Relaxed structures: AgCuAl

Superlattices of AgCuAl and NiCuAl were built with (001) interfaces. Each has n planes of Ag and then n of Ni, and n was varied. Each stands free: its atoms and lattice relaxed, so the two kinds of layer share one in-plane lattice. The two pure crystals are given unstrained, in the same structure.

NiAgCu2Al2 (P4mm), 2 + 2 superlattice, relaxed in PBE (VASP):
{"group": "P4mm", "cell": {"a": 3.026, "c": 17.704}, "sites": [["Ag", "1a", 0, 0, 0.0108], ["Ag", "1b", 0.5, 0.5, 0.7397], ["Al", "1a", 0, 0, 0.3346], ["Al", "1a", 0, 0, 0.8375], ["Al", "1b", 0.5, 0.5, 0.11], ["Al", "1b", 0.5, 0.5, 0.561], ["Cu", "1a", 0, 0, 0.1846], ["Cu", "1a", 0, 0, 0.6422], ["Cu", "1b", 0.5, 0.5, 0.4128], ["Cu", "1b", 0.5, 0.5, 0.9131], ["Ni", "1a", 0, 0, 0.4919], ["Ni", "1b", 0.5, 0.5, 0.2618]]}
